Crystal record: VAsP (C2/m)

This crystal was built from NbAsP (C2/m; itself made from NbP2 by substitution) by replacing Nb by V.

r2SCAN: meta-GGA DFT (VASP), gave the structure
PBEsol: plane-wave DFT (VASP), relaxed for itself
PET-OMAD-S: machine-learned potential, relaxed for itself

Computing times, on virtual CPUs of a shared Intel Xeon server
Method | k-points | One run
r2SCAN (VASP) | 11×11×5 | 6 min on 2 CPUs
PBEsol (VASP) | 11×11×5 | 3.9 min on 1 CPU
revTPSS (VASP) | 11×11×5 | 6.3 min on 2 CPUs
HSE06 (VASP) | 6×6×3 | 11 min on 16 CPUs
r2SCAN0 (VASP) | 5×5×2 | 5.2 min on 16 CPUs
PET-OMAD-S | n/a | under 1 s on 1 CPU
One run is the wall time to compute the 6-atom cell from scratch, at fixed geometry with those k-points, plus any analysis of its bands, orbitals and charges, which differs between methods. Semilocal runs correct the energies, forces and stresses of r2SCAN0 (VASP) for a coarse k-mesh, and a single run's time leaves them out.

The formation energy's elemental references include orthorhombic P. The thermal expansion is from quasi-harmonic theory to first order, for the perfect crystal. Against 74 measured crystals, r2SCAN's mean coefficient was typically 10% off, and one time in ten 30% or more. PBEsol's was no worse, at 9% and 21%. The phonons were computed in supercells, with k-meshes of their own. The learned potential's expansion is only a rough guide: typically 10% off PBEsol's, and at times a third or more. The heat capacity is that of harmonic phonons and any free electrons at the static lattice, with the work of expansion. Against 65 measured crystals, the heat capacity in r2SCAN or PBEsol was typically 1.5% off, and one time in ten 5% or more.

The crystal is monoclinic, C2/m (No. 12), with a = 8.732 Å, b = 3.200 Å, c = 7.345 Å, β = 118.9°. Its sites are P 4i (0.400, 0, 0.094); As 4i (0.148, 0, 0.536); V 4i (0.151, 0, 0.187).

Formation energy (eV/atom): r2SCAN gives −0.506, PBEsol gives −0.555, PET-OMAD-S gives −0.564
Volume per atom (Å³): r2SCAN gives 14.97, PBEsol gives 14.58, PET-OMAD-S gives 14.57
Mean linear thermal expansion coefficient at 300 K (10⁻⁶/K): r2SCAN gives 8.19, PBEsol gives 7.79, PET-OMAD-S gives 7.01
Heat capacity at constant pressure at 300 K (J/(K·mol of atoms)): r2SCAN gives 22.1, PBEsol gives 22.0, PET-OMAD-S gives 22.1

It has no band gap in r2SCAN.

At 0 K, r2SCAN finds no imaginary vibration at the zone centre.